TiWO5 (Pmm2)

TiWO5 was derived from HfWO5 (Pmm2; itself made from Ta2O5 by substitution) by replacing Hf by Ti.

We optimised the atoms and lattice with plane-wave PBEsol in VASP, keeping the symmetry. We then ran r2SCAN (VASP) and PBE (GPAW) on the result. For comparison we relaxed it with the machine-learned potential SevenNet-0.

Computing times, on virtual CPUs of a shared server
Method | k-points | One run
PBEsol (VASP) | 8×3×8 | not given
PBE (GPAW) | 8×3×8 | 8.2 min on 8 CPUs
r2SCAN (VASP) | 8×3×8 | not given
SevenNet-0 | n/a | under 1 s on 1 CPU
One run is the wall time to compute the 14-atom cell from scratch, at fixed geometry with those k-points, plus any analysis of its bands, orbitals and charges, which differs between methods.

Spin-orbit coupling is left out of the properties listed below, though the crystal holds W.

Band gap (eV): PBEsol gives 0.02, r2SCAN gives 0.18, PBE gives 0.12
Formation energy (eV/atom): PBEsol gives −2.491
Volume per atom (Å³): PBEsol gives 13.06, SevenNet-0 gives 13.59
Bulk modulus (GPa): SevenNet-0 gives 151

At 0 K, SevenNet-0 finds no imaginary vibration in a supercell of 56 atoms.

{"space_group": "Pmm2 (No. 25)", "abc_angstrom": [3.817, 12.648, 3.788], "angles": [90, 90, 90], "sites": [["O", "2h", 0.5, 0.1989, 0.0018], ["O", "2g", 0, 0.3408, 0.991], ["O", "2g", 0, 0.162, 0.5054], ["O", "2h", 0.5, 0.355, 0.485], ["O", "1d", 0.5, 0.5, 0.9936], ["O", "1a", 0, 0, 0.0191], ["Ti", "2g", 0, 0.1419, 0.0492], ["W", "2h", 0.5, 0.3492, 0.9612]]}